Computed properties of Ir2TlSi2 (P-3m1)

The starting structure is that of Co2AlSi2 (P-3m1), with Co replaced by Ir and Al replaced by Tl.

Method
Our DFT code relaxed the cell in PBEsol, with our DFT code's soft PAW datasets, plane waves to 420 eV, Gaussian smearing of 0.1 eV. A copy was also relaxed with the machine-learned potential PET-OMat-S.

Computing times, on virtual CPUs of a shared Intel Xeon (Granite Rapids) server
Method | k-points | One run
PBEsol (our DFT code) | 10×10×8 | 36 s on 1 CPU
TPSS (VASP) | 10×10×8 | not given
PET-OMat-S | n/a | under 1 s on 1 CPU
One run is the wall time to compute the 5-atom cell from scratch, at fixed geometry with those k-points, plus any analysis of its bands, orbitals and charges, which differs between methods.

A machine-learned potential finds that this structure, once disturbed, distorts and gains at least 314 meV per atom. The density of states is a broadened average over interpolated bands, and can be 20% or more from the value at the Fermi level itself.

Structure
The crystal is trigonal (P-3m1). Its primitive cell in extended XYZ format, in Å:
5
Lattice="4.4855 0 0 -2.2427 3.8846 0 0 0 4.8298" pbc="T T T"
Si 0 2.59 1.666
Si 2.243 1.295 3.164
Ir 2.243 1.295 0.837
Ir 0 2.59 3.993
Tl 0 0 0

Properties
Property | Method and value
Formation energy (eV/atom) | PBEsol gives −0.029, PET-OMat-S gives 0.016
Volume per atom (Å³) | PBEsol gives 16.83, PET-OMat-S gives 17.43
Bulk modulus (GPa) | PET-OMat-S gives 122
Density of states at E_F (states/eV per atom) | PBEsol gives 0.27
Highest phonon at Γ (cm⁻¹) | PBEsol gives 401, PET-OMat-S gives 387

It has no band gap in PBEsol.

Stability
At 0 K, PBEsol finds it unstable, with imaginary vibration at the zone centre (down to 56i cm⁻¹).